Relaxed structures: In3Al2As4Sb

In In3Al2As4Sb, every As atom was replaced by N or P. Each began in the structure of In3Al2As4Sb, and the atoms and the lattice relaxed within its symmetry.

In3Al2As4Sb (R3m), relaxed in r2SCAN (our DFT code):
{"group": "R3m", "cell": {"a": 4.254, "c": 52.462}, "sites": [["Al", "3a", 0, 0, 0.2527], ["Al", "3a", 0, 0, 0.449], ["As", "3a", 0, 0, 0.0011], ["As", "3a", 0, 0, 0.4023], ["As", "3a", 0, 0, 0.5995], ["As", "3a", 0, 0, 0.7958], ["In", "3a", 0, 0, 0.0513], ["In", "3a", 0, 0, 0.6502], ["In", "3a", 0, 0, 0.8461], ["Sb", "3a", 0, 0, 0.2021]]}

In3Al2As4Sb (R3m), relaxed in PBEsol (our DFT code):
{"group": "R3m", "cell": {"a": 4.242, "c": 52.275}, "sites": [["Al", "3a", 0, 0, 0.2528], ["Al", "3a", 0, 0, 0.4491], ["As", "3a", 0, 0, 0.0011], ["As", "3a", 0, 0, 0.4022], ["As", "3a", 0, 0, 0.5995], ["As", "3a", 0, 0, 0.7957], ["In", "3a", 0, 0, 0.0513], ["In", "3a", 0, 0, 0.6502], ["In", "3a", 0, 0, 0.846], ["Sb", "3a", 0, 0, 0.2021]]}

In3Al2As4Sb (R3m), relaxed in vdW-DF2 (VASP):
{"group": "R3m", "cell": {"a": 4.417, "c": 54.506}, "sites": [["Al", "3a", 0, 0, 0.5511], ["Al", "3a", 0, 0, 0.7475], ["As", "3a", 0, 0, 0.2043], ["As", "3a", 0, 0, 0.4008], ["As", "3a", 0, 0, 0.5973], ["As", "3a", 0, 0, 0.9988], ["In", "3a", 0, 0, 0.1539], ["In", "3a", 0, 0, 0.3499], ["In", "3a", 0, 0, 0.9485], ["Sb", "3a", 0, 0, 0.7979]]}

In3Al2As4Sb (R3m), relaxed in HSE06 (our DFT code):
{"group": "R3m", "cell": {"a": 4.254, "c": 52.426}, "sites": [["Al", "3a", 0, 0, 0.551], ["Al", "3a", 0, 0, 0.7474], ["As", "3a", 0, 0, 0.2041], ["As", "3a", 0, 0, 0.4005], ["As", "3a", 0, 0, 0.5978], ["As", "3a", 0, 0, 0.9989], ["In", "3a", 0, 0, 0.1538], ["In", "3a", 0, 0, 0.3498], ["In", "3a", 0, 0, 0.9487], ["Sb", "3a", 0, 0, 0.798]]}

In3Al2As4Sb (R3m), relaxed in HSE03 (our DFT code):
{"group": "R3m", "cell": {"a": 4.26, "c": 52.504}, "sites": [["Al", "3a", 0, 0, 0.2526], ["Al", "3a", 0, 0, 0.449], ["As", "3a", 0, 0, 0.0011], ["As", "3a", 0, 0, 0.4022], ["As", "3a", 0, 0, 0.5995], ["As", "3a", 0, 0, 0.7959], ["In", "3a", 0, 0, 0.0514], ["In", "3a", 0, 0, 0.6502], ["In", "3a", 0, 0, 0.8462], ["Sb", "3a", 0, 0, 0.202]]}

In3Al2As4Sb (R3m), relaxed in optB88-vdW (CP2K):
{"group": "R3m", "cell": {"a": 4.314, "c": 53.279}, "sites": [["Al", "3a", 0, 0, 0.5509], ["Al", "3a", 0, 0, 0.7474], ["As", "3a", 0, 0, 0.2043], ["As", "3a", 0, 0, 0.4008], ["As", "3a", 0, 0, 0.5974], ["As", "3a", 0, 0, 0.9989], ["In", "3a", 0, 0, 0.1539], ["In", "3a", 0, 0, 0.35], ["In", "3a", 0, 0, 0.9486], ["Sb", "3a", 0, 0, 0.7978]]}

In3Al2N4Sb (R3m), unstable to distortion according to a learned potential, relaxed in PBEsol (our DFT code):
{"group": "R3m", "cell": {"a": 3.281, "c": 51.8}, "sites": [["Al", "3a", 0, 0, 0.2707], ["Al", "3a", 0, 0, 0.435], ["In", "3a", 0, 0, 0.0487], ["In", "3a", 0, 0, 0.6571], ["In", "3a", 0, 0, 0.8216], ["N", "3a", 0, 0, 0.0073], ["N", "3a", 0, 0, 0.3988], ["N", "3a", 0, 0, 0.6145], ["N", "3a", 0, 0, 0.7785], ["Sb", "3a", 0, 0, 0.2177]]}

In3Al2N4Sb (R3m), unstable to distortion according to a learned potential, relaxed in vdW-DF2 (VASP):
{"group": "R3m", "cell": {"a": 3.387, "c": 55.257}, "sites": [["Al", "3a", 0, 0, 0.5681], ["Al", "3a", 0, 0, 0.7261], ["In", "3a", 0, 0, 0.1828], ["In", "3a", 0, 0, 0.3414], ["In", "3a", 0, 0, 0.9519], ["N", "3a", 0, 0, 0.2252], ["N", "3a", 0, 0, 0.3829], ["N", "3a", 0, 0, 0.6026], ["N", "3a", 0, 0, 0.9921], ["Sb", "3a", 0, 0, 0.7769]]}

In3Al2N4Sb (R3m), unstable to distortion according to a learned potential, relaxed in HSE06 (our DFT code):
{"group": "R3m", "cell": {"a": 3.279, "c": 52.698}, "sites": [["Al", "3a", 0, 0, 0.2723], ["Al", "3a", 0, 0, 0.4334], ["In", "3a", 0, 0, 0.0483], ["In", "3a", 0, 0, 0.6578], ["In", "3a", 0, 0, 0.819], ["N", "3a", 0, 0, 0.0077], ["N", "3a", 0, 0, 0.3979], ["N", "3a", 0, 0, 0.6162], ["N", "3a", 0, 0, 0.7769], ["Sb", "3a", 0, 0, 0.2204]]}

In3Al2N4Sb (R3m), unstable to distortion according to a learned potential, relaxed in HSE03 (our DFT code):
{"group": "R3m", "cell": {"a": 3.282, "c": 52.738}, "sites": [["Al", "3a", 0, 0, 0.2723], ["Al", "3a", 0, 0, 0.4334], ["In", "3a", 0, 0, 0.0484], ["In", "3a", 0, 0, 0.6578], ["In", "3a", 0, 0, 0.8191], ["N", "3a", 0, 0, 0.0077], ["N", "3a", 0, 0, 0.3979], ["N", "3a", 0, 0, 0.6162], ["N", "3a", 0, 0, 0.7768], ["Sb", "3a", 0, 0, 0.2204]]}

In3Al2N4Sb (R3m), unstable to distortion according to a learned potential, relaxed in optB88-vdW (CP2K):
{"group": "R3m", "cell": {"a": 3.328, "c": 53.286}, "sites": [["Al", "3a", 0, 0, 0.2718], ["Al", "3a", 0, 0, 0.4339], ["In", "3a", 0, 0, 0.0485], ["In", "3a", 0, 0, 0.6574], ["In", "3a", 0, 0, 0.82], ["N", "3a", 0, 0, 0.0076], ["N", "3a", 0, 0, 0.3985], ["N", "3a", 0, 0, 0.6153], ["N", "3a", 0, 0, 0.777], ["Sb", "3a", 0, 0, 0.22]]}

In3Al2P4Sb (R3m), relaxed in r2SCAN (our DFT code):
{"group": "R3m", "cell": {"a": 4.131, "c": 51.174}, "sites": [["Al", "3a", 0, 0, 0.5519], ["Al", "3a", 0, 0, 0.7458], ["In", "3a", 0, 0, 0.1557], ["In", "3a", 0, 0, 0.349], ["In", "3a", 0, 0, 0.9486], ["P", "3a", 0, 0, 0.2055], ["P", "3a", 0, 0, 0.3994], ["P", "3a", 0, 0, 0.5981], ["P", "3a", 0, 0, 0.9984], ["Sb", "3a", 0, 0, 0.7975]]}

In3Al2P4Sb (R3m), relaxed in PBEsol (our DFT code):
{"group": "R3m", "cell": {"a": 4.112, "c": 51.015}, "sites": [["Al", "3a", 0, 0, 0.5519], ["Al", "3a", 0, 0, 0.7455], ["In", "3a", 0, 0, 0.156], ["In", "3a", 0, 0, 0.349], ["In", "3a", 0, 0, 0.9487], ["P", "3a", 0, 0, 0.2057], ["P", "3a", 0, 0, 0.3993], ["P", "3a", 0, 0, 0.5982], ["P", "3a", 0, 0, 0.9984], ["Sb", "3a", 0, 0, 0.7974]]}

In3Al2P4Sb (R3m), relaxed in vdW-DF2 (VASP):
{"group": "R3m", "cell": {"a": 4.249, "c": 52.844}, "sites": [["Al", "3a", 0, 0, 0.5523], ["Al", "3a", 0, 0, 0.7455], ["In", "3a", 0, 0, 0.1561], ["In", "3a", 0, 0, 0.3489], ["In", "3a", 0, 0, 0.9485], ["P", "3a", 0, 0, 0.2059], ["P", "3a", 0, 0, 0.3994], ["P", "3a", 0, 0, 0.5977], ["P", "3a", 0, 0, 0.9983], ["Sb", "3a", 0, 0, 0.7974]]}

In3Al2P4Sb (R3m), relaxed in HSE06 (our DFT code):
{"group": "R3m", "cell": {"a": 4.128, "c": 51.104}, "sites": [["Al", "3a", 0, 0, 0.5519], ["Al", "3a", 0, 0, 0.7459], ["In", "3a", 0, 0, 0.1557], ["In", "3a", 0, 0, 0.3491], ["In", "3a", 0, 0, 0.9486], ["P", "3a", 0, 0, 0.2055], ["P", "3a", 0, 0, 0.3993], ["P", "3a", 0, 0, 0.5981], ["P", "3a", 0, 0, 0.9985], ["Sb", "3a", 0, 0, 0.7976]]}

In3Al2P4Sb (R3m), relaxed in HSE03 (our DFT code):
{"group": "R3m", "cell": {"a": 4.132, "c": 51.165}, "sites": [["Al", "3a", 0, 0, 0.5519], ["Al", "3a", 0, 0, 0.7459], ["In", "3a", 0, 0, 0.1557], ["In", "3a", 0, 0, 0.3491], ["In", "3a", 0, 0, 0.9486], ["P", "3a", 0, 0, 0.2055], ["P", "3a", 0, 0, 0.3993], ["P", "3a", 0, 0, 0.5981], ["P", "3a", 0, 0, 0.9985], ["Sb", "3a", 0, 0, 0.7975]]}

In3Al2P4Sb (R3m), relaxed in optB88-vdW (CP2K):
{"group": "R3m", "cell": {"a": 4.168, "c": 51.822}, "sites": [["Al", "3a", 0, 0, 0.2544], ["Al", "3a", 0, 0, 0.448], ["In", "3a", 0, 0, 0.0514], ["In", "3a", 0, 0, 0.6509], ["In", "3a", 0, 0, 0.844], ["P", "3a", 0, 0, 0.0016], ["P", "3a", 0, 0, 0.4022], ["P", "3a", 0, 0, 0.6005], ["P", "3a", 0, 0, 0.7941], ["Sb", "3a", 0, 0, 0.2028]]}

In3Al2P4Sb (R3m), held on the lattice of In3Al2As4Sb, relaxed in r2SCAN (our DFT code):
{"group": "R3m", "cell": {"a": 4.254, "c": 52.461}, "sites": [["Al", "3a", 0, 0, 0.5522], ["Al", "3a", 0, 0, 0.7461], ["In", "3a", 0, 0, 0.1554], ["In", "3a", 0, 0, 0.3488], ["In", "3a", 0, 0, 0.9485], ["P", "3a", 0, 0, 0.2053], ["P", "3a", 0, 0, 0.3992], ["P", "3a", 0, 0, 0.5981], ["P", "3a", 0, 0, 0.9984], ["Sb", "3a", 0, 0, 0.798]]}

In3Al2P4Sb (R3m), held on the lattice of In3Al2As4Sb, relaxed in PBEsol (our DFT code):
{"group": "R3m", "cell": {"a": 4.243, "c": 52.276}, "sites": [["Al", "3a", 0, 0, 0.2542], ["Al", "3a", 0, 0, 0.4479], ["In", "3a", 0, 0, 0.0515], ["In", "3a", 0, 0, 0.6513], ["In", "3a", 0, 0, 0.8444], ["P", "3a", 0, 0, 0.0016], ["P", "3a", 0, 0, 0.4017], ["P", "3a", 0, 0, 0.6009], ["P", "3a", 0, 0, 0.7946], ["Sb", "3a", 0, 0, 0.202]]}

In3Al2P4Sb (R3m), held on the lattice of In3Al2As4Sb, relaxed in vdW-DF2 (VASP):
{"group": "R3m", "cell": {"a": 4.417, "c": 54.511}, "sites": [["Al", "3a", 0, 0, 0.5527], ["Al", "3a", 0, 0, 0.7457], ["In", "3a", 0, 0, 0.1559], ["In", "3a", 0, 0, 0.3486], ["In", "3a", 0, 0, 0.9482], ["P", "3a", 0, 0, 0.2059], ["P", "3a", 0, 0, 0.3992], ["P", "3a", 0, 0, 0.5977], ["P", "3a", 0, 0, 0.9982], ["Sb", "3a", 0, 0, 0.798]]}

In3Al2P4Sb (R3m), held on the lattice of In3Al2As4Sb, relaxed in HSE06 (our DFT code):
{"group": "R3m", "cell": {"a": 4.255, "c": 52.412}, "sites": [["Al", "3a", 0, 0, 0.2539], ["Al", "3a", 0, 0, 0.4479], ["In", "3a", 0, 0, 0.0515], ["In", "3a", 0, 0, 0.6512], ["In", "3a", 0, 0, 0.8447], ["P", "3a", 0, 0, 0.0016], ["P", "3a", 0, 0, 0.4018], ["P", "3a", 0, 0, 0.6008], ["P", "3a", 0, 0, 0.7948], ["Sb", "3a", 0, 0, 0.2019]]}

In3Al2P4Sb (R3m), held on the lattice of In3Al2As4Sb, relaxed in HSE03 (our DFT code):
{"group": "R3m", "cell": {"a": 4.261, "c": 52.496}, "sites": [["Al", "3a", 0, 0, 0.2539], ["Al", "3a", 0, 0, 0.4478], ["In", "3a", 0, 0, 0.0515], ["In", "3a", 0, 0, 0.6512], ["In", "3a", 0, 0, 0.8446], ["P", "3a", 0, 0, 0.0016], ["P", "3a", 0, 0, 0.4018], ["P", "3a", 0, 0, 0.6008], ["P", "3a", 0, 0, 0.7948], ["Sb", "3a", 0, 0, 0.2019]]}

In3Al2P4Sb (R3m), held on the lattice of In3Al2As4Sb, relaxed in optB88-vdW (CP2K):
{"group": "R3m", "cell": {"a": 4.315, "c": 53.286}, "sites": [["Al", "3a", 0, 0, 0.5524], ["Al", "3a", 0, 0, 0.7458], ["In", "3a", 0, 0, 0.1557], ["In", "3a", 0, 0, 0.3487], ["In", "3a", 0, 0, 0.9484], ["P", "3a", 0, 0, 0.2057], ["P", "3a", 0, 0, 0.3993], ["P", "3a", 0, 0, 0.5979], ["P", "3a", 0, 0, 0.9983], ["Sb", "3a", 0, 0, 0.7979]]}
